Co2Ni2CuAl5 (P4/mmm)

This crystal was derived from Ir2Ni2CuAl5 (P4/mmm; itself made from NiAl by substitution) by replacing Ir by Co.

Structure relaxed by PBE in the program GPAW. Also run on that structure: LAK (VASP). Relaxed separately: the machine-learned potential PET-OMat-S.

Computing times, on virtual CPUs of a shared server
Method | k-points | One run
PBE (GPAW) | 11×11×2 | 3.2 min on 8 CPUs
LAK (VASP) | 11×11×2 | not given
PET-OMat-S | n/a | under 1 s on 1 CPU
One run is the wall time to compute the 10-atom cell from scratch, at fixed geometry with those k-points, plus any analysis of its bands, orbitals and charges, which differs between methods.

The density of states is a broadened average over interpolated bands, and can be 20% or more from the value at the Fermi level itself. The spins were started parallel, and another order may lie lower.

Property | PBE | PET-OMat-S | LAK
Formation energy (eV/atom) | −0.537 | −0.544 | n/a
Spin moment per atom (μB) | 0.08 | n/a | 0.21
Volume per atom (Å³) | 12.22 | 12.12 | n/a
Bulk modulus (GPa) | n/a | 151 | n/a
Density of states at E_F (states/eV per atom) | 0.45 | n/a | 0.37

It has no band gap in PBE, and the states at the Fermi level are mainly Co d and Ni d.

At 0 K, PET-OMat-S finds no imaginary vibration in a supercell of 40 atoms.

The crystal is tetragonal (P4/mmm). Its primitive cell in POSCAR format:
Co2Ni2CuAl5
1.0
-2.8845 0 0
0 -2.8845 0
0 0 14.6814
Al Ni Cu Co
5 2 1 2
Direct
0.5 0.5 0.6983
0.5 0.5 0.8905
0.5 0.5 0.1095
0.5 0.5 0.3017
0.5 0.5 0.5
0 0 0.5985
0 0 0.4015
0 0 0
0 0 0.7957
0 0 0.2043